BaAgCuSi (R3m)

BaAgCuSi was modelled from BaPdCuSi (R3m) by replacing Pd by Ag.

Method
We optimised the atoms and lattice with plane-wave r2SCAN in our DFT code, keeping the symmetry. For comparison we relaxed it with PBEsol (our DFT code).

Computing times, on virtual CPUs of a shared AMD EPYC server
Method | k-points | One run
r2SCAN (our DFT code) | 10×10×10 | 66 s on 1 CPU
PBEsol (our DFT code) | 10×10×10 | 51 s on 1 CPU
MS-B86bl (VASP) | 10×10×10 | not given
r2SCAN+SOC (our DFT code) | 10×10×10 | 2.4 min on 1 CPU
HSE06 (our DFT code) | 8×8×8 | 83 s on 4 CPUs
HISS+SOC (our DFT code) | 8×8×8 | 4.3 min on 16 CPUs
One run is the wall time to compute the 4-atom cell from scratch, at fixed geometry with those k-points, plus any analysis of its bands, orbitals and charges, which differs between methods.

The plasma energy is the unscreened one, from the bands' slopes on the Fermi surface, which was sampled on a fine grid of its own, and not on the k-mesh. It is not the plasmon's energy, which is shifted by transitions between bands. Among metals that have been measured, Drude fits to optical data mostly come within 10% of such values for simple and noble metals. They are up to about 40% lower for transition metals and their compounds, and lower still for strongly correlated ones. The mean over directions is a root mean square, and can be far from the value in any one direction: here the values in the basal plane and along c differ by a factor of up to 1.9. The resistivity is only the part that phonons cause in a perfect, ordered crystal, by the Boltzmann equation with harmonic phonons and no thermal expansion. In tests, half of 74 compounds measured 1.1 to 2 times r2SCAN's value, or 1.2 to 2.1 times PBEsol's, in part from their defects. A quarter measured more, carbides often several times as much, and a few about a third less than was computed. The mean over directions is the inverse of the mean conductivity, and is near a polycrystal's value.

Structure
The crystal is trigonal (R3m). Its primitive cell in JSON:
{"lattice_angstrom": [[2.1685, 3.7559, 0.0], [-2.1685, 3.7559, 0.0], [0.0, -2.5039, 5.7063]], "species": ["Si", "Cu", "Ag", "Ba"], "fractional": [[0.5119, 0.5119, 0.5358], [0.1857, 0.1857, 0.5571], [0.8015, 0.8015, 0.4046], [0.9949, 0.9949, 0.9848]]}

Stability
At 0 K, r2SCAN finds no imaginary vibration in a supercell of 256 atoms.

Properties
Property | Method and value
Formation energy (eV/atom) | r2SCAN gives −0.215, PBEsol gives −0.223
Volume per atom (Å³) | r2SCAN gives 23.24, PBEsol gives 22.47
Resistivity from phonons at 300 K (mean over directions), in μΩ cm | r2SCAN gives 25.7, PBEsol gives 25.2
Drude plasma energy (mean over directions), in eV | r2SCAN gives 4.44, PBEsol gives 4.59

It has no band gap in r2SCAN. It has none in HSE06 or HISS+SOC either. Local-orbital vdW-DF in the program SIESTA disagrees on the volume per atom, giving 25.00 Å³.